Mg2Cu3O5 (I-4m2)

Mg2Cu3O5 was modelled from Mg2Zn3O5 (I-4m2; itself made from ZnO by substitution) by replacing Zn by Cu.

Method
We optimised the atoms and lattice with plane-wave PBEsol in VASP, keeping the symmetry. We then ran SCAN (VASP) on the result. For comparison we relaxed it with the machine-learned potential MACE-MPA-0.

Computing times, on virtual CPUs of a shared server
Method | k-points | One run
PBEsol (VASP) | 10×10×10 | 5.9 min on 4 CPUs
SCAN (VASP) | 10×10×10 | 14 min on 16 CPUs
MACE-MPA-0 | n/a | under 1 s on 1 CPU
One run is the wall time to compute the 10-atom cell from scratch, at fixed geometry with those k-points, plus any analysis of its bands, orbitals and charges, which differs between methods.

The density of states is a broadened average over interpolated bands, and can be 20% or more from the value at the Fermi level itself. PBEsol often misses the gap of magnetic compounds like this one. The spins were started parallel, and another order may lie lower.

Structure
The crystal is tetragonal (I-4m2). Its primitive cell in fractional coordinates:
a, b, c = 3.237, 3.237, 11.13 Å; α, β, γ = 98.36°, 81.64°, 90°
O 0.1467 0.3533 0.7065
O 0.5478 0.9522 0.9043
O 0.9522 0.5478 0.0957
O 0.3533 0.1467 0.2935
O 0.75 0.75 0.5
Mg 0.6975 0.3025 0.6051
Mg 0.3025 0.6975 0.3949
Cu 0.0978 0.9022 0.8044
Cu 0.5 0.5 0
Cu 0.9022 0.0978 0.1956

Properties
Property | PBEsol | MACE-MPA-0 | SCAN
Formation energy (eV/atom) | −1.336 | −1.411 | n/a
Spin moment per atom (μB) | 0.11 | n/a | 0.30
Volume per atom (Å³) | 11.41 | 11.90 | n/a
Bulk modulus (GPa) | n/a | 116 | n/a
Density of states at E_F (states/eV per atom) | 0.75 | n/a | 0.44

It has no band gap in PBEsol, and the states at the Fermi level are mainly Cu d and O p. Local-orbital PBE+D3(BJ) in the program CP2K has no result, as it didn't converge within the allowed steps.

Stability
At 0 K, MACE-MPA-0 finds no imaginary vibration in a supercell of 40 atoms.